Computed properties of Pb2SiGe2C (P3m1)

Pb2SiGe2C was modelled from Sn2SiGe3 (P3m1; itself made from Ge by substitution) by replacing Sn by Pb, then replacing 33.3% of the Ge by C in an ordered pattern.

Method
We optimised the atoms and lattice with plane-wave r2SCAN in our DFT code, keeping the symmetry. For comparison we relaxed it with the hybrid HSE06 (our DFT code), PBEsol (our DFT code) and the machine-learned potential PET-MAD-S 1.6.

Computing times, on virtual CPUs of a shared AMD EPYC server
Method | k-points | One run
r2SCAN (our DFT code) | 10×10×4 | 53 s on 1 CPU
PBEsol (our DFT code) | 10×10×4 | 38 s on 1 CPU
r2SCAN+rVV10 (VASP) | 10×10×4 | not given
MS-PBEl (VASP) | 10×10×4 | not given
HSE03 (our DFT code) | 8×8×3 | 89 s on 2 CPUs
HSE06 (our DFT code) | 8×8×3 | 92 s on 2 CPUs
PET-MAD-S 1.6 | n/a | under 1 s on 1 CPU
One run is the wall time to compute the 6-atom cell from scratch, at fixed geometry with those k-points, plus any analysis of its bands, orbitals and charges, which differs between methods.

The formation energy's elemental references include diamond-cubic C. HSE06 tends to make a metal's bands too wide and its moments too large, so a GGA is often nearer to measurement. The density of states is a broadened average over interpolated bands, and can be 20% or more from the value at the Fermi level itself.

Properties
Property | r2SCAN | HSE06 | PBEsol | PET-MAD-S 1.6
Formation energy (eV/atom) | 0.620 | 0.692 | 0.662 | 0.632
Volume per atom (Å³) | 23.71 | 23.51 | 23.47 | 23.85
Bulk modulus (GPa) | n/a | 63 | 61 | 64
Density of states within 0.4 eV of E_F (states/eV per atom) | 0.16 | 0.16 | 0.20 | n/a
Shear modulus (GPa) | n/a | 34 | 28 | 30
Debye temperature from elasticity (K) | n/a | 254 | 230 | 239

It has no band gap in r2SCAN. It has none in HSE03 or HSE06 either.

Stability
At 0 K, r2SCAN finds no imaginary vibration at the zone centre. In r2SCAN it is unstable against its elements.

Structure
The crystal is trigonal (P3m1). Its primitive cell in POSCAR format:
Pb2SiGe2C
1.0
4.0255 0 0
-2.0128 3.4862 0
0 0 10.1368
Si C Ge Pb
1 1 2 2
Direct
0.3333 0.6667 0.2997
0 0 0.0253
0.6667 0.3333 0.6848
0 0 0.2215
0.6667 0.3333 0.9559
0.3333 0.6667 0.5628